Relaxed structures: GaO

Biaxial strain was applied to GaO in the (001) plane. Positive strain is tensile. The atoms and the rest of the lattice relaxed, so that the only stress is the imposed one.

GaO (Immm), +1.5% biaxial strain in the (001) plane, relaxed in PBEsol (Quantum ESPRESSO):
{"group": "Immm", "cell": {"a": 3.327, "b": 4.034, "c": 8.167}, "sites": [["Ga", "4i", 0, 0, 0.1479], ["O", "4j", 0, 0.5, 0.2263]]}

GaO (Immm), +1.5% biaxial strain in the (001) plane, relaxed in r2SCAN (VASP):
{"group": "Immm", "cell": {"a": 3.36, "b": 4.007, "c": 8.175}, "sites": [["Ga", "4i", 0, 0, 0.1482], ["O", "4j", 0, 0.5, 0.2286]]}

GaO (Immm), +3% biaxial strain in the (001) plane, relaxed in PBEsol (Quantum ESPRESSO):
{"group": "Immm", "cell": {"a": 3.376, "b": 4.094, "c": 8.099}, "sites": [["Ga", "4i", 0, 0, 0.1493], ["O", "4j", 0, 0.5, 0.2278]]}

GaO (Immm), +3% biaxial strain in the (001) plane, relaxed in r2SCAN (VASP):
{"group": "Immm", "cell": {"a": 3.41, "b": 4.067, "c": 8.105}, "sites": [["Ga", "4i", 0, 0, 0.1495], ["O", "4j", 0, 0.5, 0.2301]]}

GaO (Immm), +4.5% biaxial strain in the (001) plane, relaxed in PBEsol (Quantum ESPRESSO):
{"group": "Immm", "cell": {"a": 3.425, "b": 4.153, "c": 8.03}, "sites": [["Ga", "4i", 0, 0, 0.1506], ["O", "4j", 0, 0.5, 0.2291]]}

GaO (Immm), +4.5% biaxial strain in the (001) plane, relaxed in r2SCAN (VASP):
{"group": "Immm", "cell": {"a": 3.46, "b": 4.126, "c": 8.033}, "sites": [["Ga", "4i", 0, 0, 0.1508], ["O", "4j", 0, 0.5, 0.2315]]}

GaO (Immm), +4.5% biaxial strain in the (001) plane, other dimensions held, relaxed in PBEsol (Quantum ESPRESSO):
{"group": "Immm", "cell": {"a": 3.425, "b": 4.153, "c": 8.237}, "sites": [["Ga", "4i", 0, 0, 0.1498], ["O", "4j", 0, 0.5, 0.2316]]}

GaO (Immm), +4.5% biaxial strain in the (001) plane, other dimensions held, relaxed in r2SCAN (VASP):
{"group": "Immm", "cell": {"a": 3.46, "b": 4.126, "c": 8.244}, "sites": [["Ga", "4i", 0, 0, 0.15], ["O", "4j", 0, 0.5, 0.2338]]}
